Relaxed structures: TaIrCo4

In TaIrCo4, one Co atom in 16 was replaced by Fe, Zn or Rh. All runs used one cell of 24 atoms, in which the atoms and the lattice relaxed.

Fe substituting for Co in TaIrCo4 (F-43m), 1 in 16, spin-polarized, relaxed in PBEsol:
{"group": "R3m", "cell": {"a": 9.338, "c": 11.366}, "sites": [["Co", "9b", 0.0013, 0.5006, 0.6244], ["Co", "9b", 0.0839, 0.1678, 0.791], ["Co", "9b", 0.1658, 0.0829, 0.4586], ["Co", "18c", 0.0842, 0.4166, 0.7921], ["Fe", "3a", 0, 0, 0.624], ["Ir", "3a", 0, 0, 0.25], ["Ir", "9b", 0.1669, 0.3338, 0.5832], ["Ta", "3a", 0, 0, 0], ["Ta", "9b", 0.0029, 0.5014, 0.0006]]}

Fe substituting for Co in TaIrCo4 (F-43m), 1 in 16, spin-polarized, relaxed in r2SCAN (doubtful):
{"group": "R3m", "cell": {"a": 9.439, "c": 11.516}, "sites": [["Co", "9b", 0.0009, 0.5004, 0.6247], ["Co", "9b", 0.0835, 0.167, 0.7918], ["Co", "9b", 0.1666, 0.0833, 0.4578], ["Co", "18c", 0.0839, 0.4166, 0.7917], ["Fe", "3a", 0, 0, 0.6243], ["Ir", "3a", 0, 0, 0.25], ["Ir", "9b", 0.1668, 0.3337, 0.5836], ["Ta", "3a", 0, 0, 0.0004], ["Ta", "9b", 0.0018, 0.5009, 0.0003]]}

Zn substituting for Co in TaIrCo4 (F-43m), 1 in 16, spin-polarized, relaxed in PBEsol:
{"group": "R3m", "cell": {"a": 9.329, "c": 11.43}, "sites": [["Co", "9b", 0.0834, 0.1668, 0.545], ["Co", "9b", 0.167, 0.334, 0.7094], ["Co", "9b", 0.1677, 0.0838, 0.2064], ["Co", "18c", 0.0008, 0.2507, 0.8746], ["Ir", "3a", 0, 0, 0.7508], ["Ir", "9b", 0.0014, 0.5007, 0.7492], ["Ta", "3a", 0, 0, 0.9994], ["Ta", "9b", 0.169, 0.338, 0.3321], ["Zn", "3a", 0, 0, 0.3762]]}

Zn substituting for Co in TaIrCo4 (F-43m), 1 in 16, spin-polarized, relaxed in r2SCAN (doubtful):
{"group": "R3m", "cell": {"a": 9.405, "c": 11.64}, "sites": [["Co", "9b", 0, 0.5, 0.3764], ["Co", "9b", 0.0842, 0.1684, 0.5438], ["Co", "9b", 0.1664, 0.0832, 0.2066], ["Co", "18c", 0.0002, 0.2506, 0.8752], ["Ir", "3a", 0, 0, 0.7499], ["Ir", "9b", 0.0008, 0.5004, 0.7484], ["Ta", "3a", 0, 0, 0.9992], ["Ta", "9b", 0.1677, 0.3355, 0.3323], ["Zn", "3a", 0, 0, 0.3768]]}

Rh substituting for Co in TaIrCo4 (F-43m), 1 in 16, spin-polarized, relaxed in PBEsol:
{"group": "R3m", "cell": {"a": 9.326, "c": 11.538}, "sites": [["Co", "9b", 0.0003, 0.5002, 0.3755], ["Co", "9b", 0.083, 0.1661, 0.5474], ["Co", "9b", 0.1682, 0.0841, 0.2036], ["Co", "18c", 0.0005, 0.2509, 0.8739], ["Ir", "3a", 0, 0, 0.7517], ["Ir", "9b", 0.0066, 0.5033, 0.7495], ["Rh", "3a", 0, 0, 0.3771], ["Ta", "3a", 0, 0, 0.9988], ["Ta", "9b", 0.1669, 0.3339, 0.3336]]}

Rh substituting for Co in TaIrCo4 (F-43m), 1 in 16, spin-polarized, relaxed in r2SCAN (doubtful):
{"group": "R3m", "cell": {"a": 9.422, "c": 11.687}, "sites": [["Co", "9b", 0.0844, 0.1689, 0.5483], ["Co", "9b", 0.1667, 0.3335, 0.7079], ["Co", "9b", 0.1682, 0.0841, 0.204], ["Co", "18c", 0.0827, 0.416, 0.5402], ["Ir", "3a", 0, 0, 0.7523], ["Ir", "9b", 0.0064, 0.5032, 0.7498], ["Rh", "3a", 0, 0, 0.3777], ["Ta", "3a", 0, 0, 0.9978], ["Ta", "9b", 0.0038, 0.5019, 0.0003]]}
